Relaxed structures: BeCdZnSe3

A uniaxial stress strained BeCdZnSe3 along [010]. Positive strain is tensile. Indices refer to the conventional cell of the ordered crystal (Imm2). The atoms and the rest of the lattice relaxed, so that the only stress is the imposed one.

BeCdZnSe3 (Imm2), relaxed in HSE06 (VASP):
{"group": "Imm2", "cell": {"a": 3.95, "b": 3.952, "c": 17.439}, "sites": [["Be", "2a", 0, 0, 0.3286], ["Cd", "2a", 0, 0, 0.9948], ["Se", "2b", 0, 0.5, 0.2608], ["Se", "2b", 0, 0.5, 0.5937], ["Se", "2b", 0, 0.5, 0.8955], ["Zn", "2a", 0, 0, 0.6766]]}

BeCdZnSe3 (Imm2), relaxed in r2SCAN (VASP):
{"group": "Imm2", "cell": {"a": 3.947, "b": 3.949, "c": 17.415}, "sites": [["Be", "2a", 0, 0, 0.3283], ["Cd", "2a", 0, 0, 0.9952], ["Se", "2b", 0, 0.5, 0.2599], ["Se", "2b", 0, 0.5, 0.5944], ["Se", "2b", 0, 0.5, 0.8956], ["Zn", "2a", 0, 0, 0.6765]]}

BeCdZnSe3 (Imm2), relaxed in LDA (VASP):
{"group": "Imm2", "cell": {"a": 3.888, "b": 3.889, "c": 17.109}, "sites": [["Be", "2a", 0, 0, 0.3285], ["Cd", "2a", 0, 0, 0.9952], ["Se", "2b", 0, 0.5, 0.2601], ["Se", "2b", 0, 0.5, 0.5942], ["Se", "2b", 0, 0.5, 0.8957], ["Zn", "2a", 0, 0, 0.6764]]}

BeCdZnSe3 (Imm2), relaxed in mBEEF (VASP):
{"group": "Imm2", "cell": {"a": 3.945, "b": 3.949, "c": 17.548}, "sites": [["Be", "2b", 0, 0.5, 0.3285], ["Cd", "2b", 0, 0.5, 0.9949], ["Se", "2a", 0, 0, 0.2607], ["Se", "2a", 0, 0, 0.5938], ["Se", "2a", 0, 0, 0.8954], ["Zn", "2b", 0, 0.5, 0.6768]]}

BeCdZnSe3 (Imm2), -1.2% uniaxial strain along [010], relaxed in HSE06 (VASP):
{"group": "Imm2", "cell": {"a": 3.904, "b": 3.952, "c": 17.545}, "sites": [["Be", "2b", 0, 0.5, 0.6713], ["Cd", "2b", 0, 0.5, 0.0047], ["Se", "2a", 0, 0, 0.2395], ["Se", "2a", 0, 0, 0.6048], ["Se", "2a", 0, 0, 0.9067], ["Zn", "2b", 0, 0.5, 0.323]]}

BeCdZnSe3 (Imm2), -1.2% uniaxial strain along [010], relaxed in PBEsol (GPAW):
{"group": "Imm2", "cell": {"a": 3.877, "b": 3.925, "c": 17.365}, "sites": [["Be", "2b", 0, 0.5, 0.6712], ["Cd", "2b", 0, 0.5, 0.0043], ["Se", "2a", 0, 0, 0.2403], ["Se", "2a", 0, 0, 0.6042], ["Se", "2a", 0, 0, 0.9066], ["Zn", "2b", 0, 0.5, 0.3234]]}

BeCdZnSe3 (Imm2), -1.2% uniaxial strain along [010], relaxed in r2SCAN (VASP):
{"group": "Imm2", "cell": {"a": 3.902, "b": 3.948, "c": 17.524}, "sites": [["Be", "2b", 0, 0.5, 0.6715], ["Cd", "2b", 0, 0.5, 0.0043], ["Se", "2a", 0, 0, 0.2404], ["Se", "2a", 0, 0, 0.6046], ["Se", "2a", 0, 0, 0.9059], ["Zn", "2b", 0, 0.5, 0.3232]]}

BeCdZnSe3 (Imm2), -1.2% uniaxial strain along [010], relaxed in LDA (VASP):
{"group": "Imm2", "cell": {"a": 3.843, "b": 3.889, "c": 17.22}, "sites": [["Be", "2b", 0, 0.5, 0.6713], ["Cd", "2b", 0, 0.5, 0.0043], ["Se", "2a", 0, 0, 0.2403], ["Se", "2a", 0, 0, 0.6046], ["Se", "2a", 0, 0, 0.9062], ["Zn", "2b", 0, 0.5, 0.3232]]}

BeCdZnSe3 (Imm2), -1.2% uniaxial strain along [010], relaxed in mBEEF (VASP):
{"group": "Imm2", "cell": {"a": 3.902, "b": 3.946, "c": 17.631}, "sites": [["Be", "2a", 0, 0, 0.6713], ["Cd", "2a", 0, 0, 0.0047], ["Se", "2b", 0, 0.5, 0.2396], ["Se", "2b", 0, 0.5, 0.6047], ["Se", "2b", 0, 0.5, 0.9065], ["Zn", "2a", 0, 0, 0.3232]]}

BeCdZnSe3 (Imm2), -2.4% uniaxial strain along [010], relaxed in HSE06 (VASP):
{"group": "Imm2", "cell": {"a": 3.857, "b": 3.954, "c": 17.648}, "sites": [["Be", "2b", 0, 0.5, 0.6711], ["Cd", "2b", 0, 0.5, 0.0043], ["Se", "2a", 0, 0, 0.2398], ["Se", "2a", 0, 0, 0.6051], ["Se", "2a", 0, 0, 0.9071], ["Zn", "2b", 0, 0.5, 0.3227]]}

BeCdZnSe3 (Imm2), -2.4% uniaxial strain along [010], relaxed in PBEsol (GPAW):
{"group": "Imm2", "cell": {"a": 3.83, "b": 3.927, "c": 17.473}, "sites": [["Be", "2a", 0, 0, 0.671], ["Cd", "2a", 0, 0, 0.0039], ["Se", "2b", 0, 0.5, 0.2406], ["Se", "2b", 0, 0.5, 0.6045], ["Se", "2b", 0, 0.5, 0.907], ["Zn", "2a", 0, 0, 0.323]]}

BeCdZnSe3 (Imm2), -2.4% uniaxial strain along [010], relaxed in r2SCAN (VASP):
{"group": "Imm2", "cell": {"a": 3.855, "b": 3.949, "c": 17.629}, "sites": [["Be", "2b", 0, 0.5, 0.6714], ["Cd", "2b", 0, 0.5, 0.0039], ["Se", "2a", 0, 0, 0.2407], ["Se", "2a", 0, 0, 0.6049], ["Se", "2a", 0, 0, 0.9063], ["Zn", "2b", 0, 0.5, 0.3228]]}

BeCdZnSe3 (Imm2), -2.4% uniaxial strain along [010], relaxed in LDA (VASP):
{"group": "Imm2", "cell": {"a": 3.796, "b": 3.891, "c": 17.328}, "sites": [["Be", "2b", 0, 0.5, 0.6711], ["Cd", "2b", 0, 0.5, 0.0039], ["Se", "2a", 0, 0, 0.2406], ["Se", "2a", 0, 0, 0.6049], ["Se", "2a", 0, 0, 0.9066], ["Zn", "2b", 0, 0.5, 0.3229]]}

BeCdZnSe3 (Imm2), -2.4% uniaxial strain along [010], relaxed in mBEEF (VASP):
{"group": "Imm2", "cell": {"a": 3.855, "b": 3.948, "c": 17.713}, "sites": [["Be", "2a", 0, 0, 0.6711], ["Cd", "2a", 0, 0, 0.0042], ["Se", "2b", 0, 0.5, 0.2398], ["Se", "2b", 0, 0.5, 0.6048], ["Se", "2b", 0, 0.5, 0.9069], ["Zn", "2a", 0, 0, 0.3233]]}

BeCdZnSe3 (Imm2), -3.6% uniaxial strain along [010], relaxed in HSE06 (VASP):
{"group": "Imm2", "cell": {"a": 3.81, "b": 3.955, "c": 17.749}, "sites": [["Be", "2a", 0, 0, 0.6709], ["Cd", "2a", 0, 0, 0.0039], ["Se", "2b", 0, 0.5, 0.2401], ["Se", "2b", 0, 0.5, 0.6054], ["Se", "2b", 0, 0.5, 0.9074], ["Zn", "2a", 0, 0, 0.3223]]}

BeCdZnSe3 (Imm2), -3.6% uniaxial strain along [010], relaxed in PBEsol (GPAW):
{"group": "Imm2", "cell": {"a": 3.783, "b": 3.929, "c": 17.578}, "sites": [["Be", "2a", 0, 0, 0.6708], ["Cd", "2a", 0, 0, 0.0035], ["Se", "2b", 0, 0.5, 0.2409], ["Se", "2b", 0, 0.5, 0.6048], ["Se", "2b", 0, 0.5, 0.9073], ["Zn", "2a", 0, 0, 0.3226]]}

BeCdZnSe3 (Imm2), -3.6% uniaxial strain along [010], relaxed in r2SCAN (VASP):
{"group": "Imm2", "cell": {"a": 3.808, "b": 3.951, "c": 17.734}, "sites": [["Be", "2a", 0, 0, 0.6712], ["Cd", "2a", 0, 0, 0.0035], ["Se", "2b", 0, 0.5, 0.241], ["Se", "2b", 0, 0.5, 0.6052], ["Se", "2b", 0, 0.5, 0.9067], ["Zn", "2a", 0, 0, 0.3223]]}

BeCdZnSe3 (Imm2), -3.6% uniaxial strain along [010], relaxed in LDA (VASP):
{"group": "Imm2", "cell": {"a": 3.749, "b": 3.893, "c": 17.434}, "sites": [["Be", "2b", 0, 0.5, 0.6709], ["Cd", "2b", 0, 0.5, 0.0035], ["Se", "2a", 0, 0, 0.2409], ["Se", "2a", 0, 0, 0.6053], ["Se", "2a", 0, 0, 0.907], ["Zn", "2b", 0, 0.5, 0.3225]]}

BeCdZnSe3 (Imm2), -3.6% uniaxial strain along [010], relaxed in mBEEF (VASP):
{"group": "Imm2", "cell": {"a": 3.807, "b": 3.967, "c": 17.778}, "sites": [["Be", "2b", 0, 0.5, 0.6714], ["Cd", "2b", 0, 0.5, 0.004], ["Se", "2a", 0, 0, 0.2402], ["Se", "2a", 0, 0, 0.6059], ["Se", "2a", 0, 0, 0.9073], ["Zn", "2b", 0, 0.5, 0.3212]]}

BeCdZnSe3 (Imm2), -3.6% uniaxial strain along [010], other dimensions held, relaxed in HSE06 (VASP):
{"group": "Imm2", "cell": {"a": 3.81, "b": 3.95, "c": 17.439}, "sites": [["Be", "2b", 0, 0.5, 0.6709], ["Cd", "2b", 0, 0.5, 0.004], ["Se", "2a", 0, 0, 0.24], ["Se", "2a", 0, 0, 0.6057], ["Se", "2a", 0, 0, 0.9073], ["Zn", "2b", 0, 0.5, 0.3221]]}

BeCdZnSe3 (Imm2), -3.6% uniaxial strain along [010], other dimensions held, relaxed in PBEsol (GPAW):
{"group": "Imm2", "cell": {"a": 3.783, "b": 3.924, "c": 17.254}, "sites": [["Be", "2a", 0, 0, 0.6707], ["Cd", "2a", 0, 0, 0.0036], ["Se", "2b", 0, 0.5, 0.2408], ["Se", "2b", 0, 0.5, 0.6052], ["Se", "2b", 0, 0.5, 0.9072], ["Zn", "2a", 0, 0, 0.3224]]}

BeCdZnSe3 (Imm2), -3.6% uniaxial strain along [010], other dimensions held, relaxed in r2SCAN (VASP):
{"group": "Imm2", "cell": {"a": 3.808, "b": 3.947, "c": 17.416}, "sites": [["Be", "2b", 0, 0.5, 0.6712], ["Cd", "2b", 0, 0.5, 0.0036], ["Se", "2a", 0, 0, 0.2409], ["Se", "2a", 0, 0, 0.6056], ["Se", "2a", 0, 0, 0.9066], ["Zn", "2b", 0, 0.5, 0.3223]]}

BeCdZnSe3 (Imm2), -3.6% uniaxial strain along [010], other dimensions held, relaxed in LDA (VASP):
{"group": "Imm2", "cell": {"a": 3.749, "b": 3.888, "c": 17.11}, "sites": [["Be", "2b", 0, 0.5, 0.6709], ["Cd", "2b", 0, 0.5, 0.0036], ["Se", "2a", 0, 0, 0.2407], ["Se", "2a", 0, 0, 0.6057], ["Se", "2a", 0, 0, 0.9069], ["Zn", "2b", 0, 0.5, 0.3222]]}

BeCdZnSe3 (Imm2), -3.6% uniaxial strain along [010], other dimensions held, relaxed in mBEEF (VASP):
{"group": "Imm2", "cell": {"a": 3.807, "b": 3.945, "c": 17.542}, "sites": [["Be", "2b", 0, 0.5, 0.6709], ["Cd", "2b", 0, 0.5, 0.0038], ["Se", "2a", 0, 0, 0.24], ["Se", "2a", 0, 0, 0.6051], ["Se", "2a", 0, 0, 0.9071], ["Zn", "2b", 0, 0.5, 0.3231]]}
